Hexagonal LaYCo8B2 from first principles

The starting structure is Materials Project mp-1222740.

VASP relaxed the atoms and the lattice in PBE, with PBE PAW potentials (B, Co, Y_sv, La), a 520 eV cutoff, Gaussian smearing of 0.1 eV and 6×6×4 k-points along the computed cell's own vectors. The spins are collinear and spin–orbit coupling is left out, so no moment has an orbital part. An atom's moment is the part within a sphere round it, so the atoms' moments needn't add up to the cell's. In a test, such moments on V to Ni lay typically 0.2 to 0.4 μB from measured ordered moments. In a test, a search of spin orders like the one below ended with antiparallel spins for three in four known antiferromagnets, and with parallel ones for seven in eight ferromagnets.

Computing times, on virtual CPUs of a shared Intel Xeon server
Method | k-points | Work | Runs | Total CPU time
PBE (VASP) | 6×6×4 | 1 cell of 12 atoms, relaxed | 6 | 9 h
A total includes any relaxation, mostly from another method's geometry, and further runs for band edges, spin states, other properties or references, whose cells and meshes can differ.

The PBE formation energy is against the pure elements, each relaxed by the same method, and has no fitted corrections. In a test on known compounds, such values lay typically 0.05 eV per atom from measured enthalpies, and over 0.18 in one case of ten. It doesn't show whether the crystal is stable against other compounds.

The crystal is hexagonal, P6/mmm (No. 191), with a = 5.061 Å, c = 6.849 Å. These and the sites are of the conventional cell, and the computed one has 12 atoms.

Element | Site | Position | Spin moment in PBE (μB)
B | 2d | 1/3, 2/3, 1/2 | −0.04
Co | 6i | 0, 1/2, 0.2921 | 0.77
Co | 2c | 1/3, 2/3, 0 | 1.60
Y | 1b | 0, 0, 1/2 | −0.20
La | 1a | 0, 0, 0 | −0.13

Net spin moment of the 12-atom cell: PBE gives 7.10 μB
Formation energy: PBE gives −0.263 eV/atom
Volume: PBE gives 12.66 Å³ per atom

In PBE the state given has parallel spins, and no gap or one of under 0.1 eV. Its spins started with sizes of 2.5 μB on Co. The crystal was first relaxed from a start with parallel spins, and two other patterns of signs were then tried at that geometry. The first state is the one given. The nearest other had antiparallel spins that cancel, and lay 24 meV per atom of Co above it. An order that wasn't tried may lie lower. The relaxation kept the symmetry of the atoms and their starting spins. Any distortions of under 0.02 Å were then averaged out.